Tetragonal Ta3Ni4 from first principles

The starting structure is a calculated one from the Alexandria database (agm003258763).

We optimised the atoms and lattice with plane-wave r2SCAN in our DFT code, keeping the symmetry. We then ran the hybrid HSE06 (our DFT code) on the result. For comparison we relaxed it with PBEsol (our DFT code) and the machine-learned potential MACE-MPA-0.

Computing times, on virtual CPUs of a shared Intel Xeon server
Method | k-points | One run
r2SCAN (our DFT code) | 12×12×12 | 2 min on 4 CPUs
r2SCAN (VASP) | 12×12×12 | not given
PBEsol (our DFT code) | 12×12×12 | 81 s on 2 CPUs
r2SCAN+rVV10 (our DFT code) | 12×12×12 | 2 min on 1 CPU
HSE06 (our DFT code) | 11×11×11 | 87 s on 16 CPUs
MACE-MPA-0 | n/a | under 1 s on 1 CPU
One run is the wall time to compute the 7-atom cell from scratch, at fixed geometry with those k-points, plus any analysis of its bands, orbitals and charges, which differs between methods.

The properties listed below are for a state with no moment on Ni. HSE06 tends to make a metal's bands too wide and its moments too large, so a GGA is often nearer to measurement. The density of states is a broadened average over interpolated bands, and can be 20% or more from the value at the Fermi level itself.

The crystal is tetragonal (I4/mmm). Its primitive cell in POSCAR format:
Ta3Ni4
1.0
0 -3.1428 0
-3.1428 0 0
1.5714 -1.5714 -9.6912
Ni Ta
4 3
Direct
0.1354 0.8646 0.7292
0.8646 0.1354 0.2708
0.4329 0.5671 0.1343
0.5671 0.4329 0.8657
0 0 0
0.2976 0.7024 0.4048
0.7024 0.2976 0.5952

Property | Method and value
Formation energy (eV/atom) | r2SCAN gives −0.270, PBEsol gives −0.294, MACE-MPA-0 gives −0.264
Volume per atom (Å³) | r2SCAN gives 13.67, PBEsol gives 13.52, MACE-MPA-0 gives 14.01
Bulk modulus (GPa) | PBEsol gives 233, MACE-MPA-0 gives 171
Density of states at E_F (states/eV per atom) | r2SCAN gives 0.46, HSE06 gives 0.36, PBEsol gives 0.51
Shear modulus (GPa) | PBEsol gives 88, MACE-MPA-0 gives 73
Debye temperature from elasticity (K) | PBEsol gives 356, MACE-MPA-0 gives 325

It has no band gap in r2SCAN, and the states at the Fermi level are mainly Ta d and Ni d. It has none in HSE06 either.

At 0 K, PBEsol finds no imaginary vibration at the zone centre, though MACE-MPA-0 finds it unstable, with imaginary vibration in a supercell of 28 atoms (down to 30i cm⁻¹).